Hexagonal Ir2GaAs from first principles

Ir2GaAs was derived from Ir2GaSb (P-6m2; itself made from SnCu by substitution) by replacing Sb by As.

Method
We optimised the atoms and lattice with plane-wave PBE in GPAW, keeping the symmetry. For comparison we relaxed it with the machine-learned potential PET-OMAD-S and PBEsol (VASP).

Computing times, on virtual CPUs of a shared server
Method | k-points | One run
PBE (GPAW) | 11×11×7 | 46 s on 2 CPUs
PBEsol (VASP) | 11×11×7 | not given
r2SCAN (VASP) | 11×11×7 | not given
PET-OMAD-S | n/a | under 1 s on 1 CPU
One run is the wall time to compute the 4-atom cell from scratch, at fixed geometry with those k-points, plus any analysis of its bands, orbitals and charges, which differs between methods.

A machine-learned potential finds that this structure, once disturbed, distorts and gains at least 47 meV per atom. The density of states is a broadened average over interpolated bands, and can be 20% or more from the value at the Fermi level itself. The Fermi velocity is from interpolated bands, which at times puts it 10 to 20% too low.

Structure
The crystal is hexagonal (P-6m2). Its primitive cell in extended XYZ format, in Å:
4
Lattice="1.8651 3.2304 0 1.8651 -3.2304 0 0 0 -5.535" pbc="T T T"
Ga 1.865 -1.077 -2.767
As 0 0 0
Ir 1.865 1.077 -4.173
Ir 1.865 1.077 -1.362

Stability
At 0 K, PET-OMAD-S finds it unstable, with imaginary vibration in a supercell of 32 atoms (down to 70i cm⁻¹).

Properties
Property | PBE | PET-OMAD-S | PBEsol
Formation energy (eV/atom) | −0.183 | −0.169 | −0.194
Volume per atom (Å³) | 16.67 | 16.09 | 16.10
Bulk modulus (GPa) | n/a | 193 | n/a
Density of states at E_F (states/eV per atom) | 0.38 | n/a | 0.37
Mean Fermi velocity (10⁵ m/s) | 7.5 | n/a | 7.7

It has no band gap in PBE, and the states at the Fermi level are mainly Ir d.